Relaxed structures: GeSiCSn

In GeSiCSn, every Si atom was replaced by Nb, Mo or Pb. Each began in the structure of GeSiCSn, and the atoms and the lattice relaxed within its symmetry.

GeSiCSn (R3m), unstable to distortion according to a learned potential, relaxed in rev-vdW-DF2 (VASP):
{"group": "R3m", "cell": {"a": 3.107, "c": 25.227}, "sites": [["C", "3a", 0, 0, 0.8666], ["Ge", "3a", 0, 0, 0.4121], ["Si", "3a", 0, 0, 0.5121], ["Sn", "3a", 0, 0, 0.9593]]}
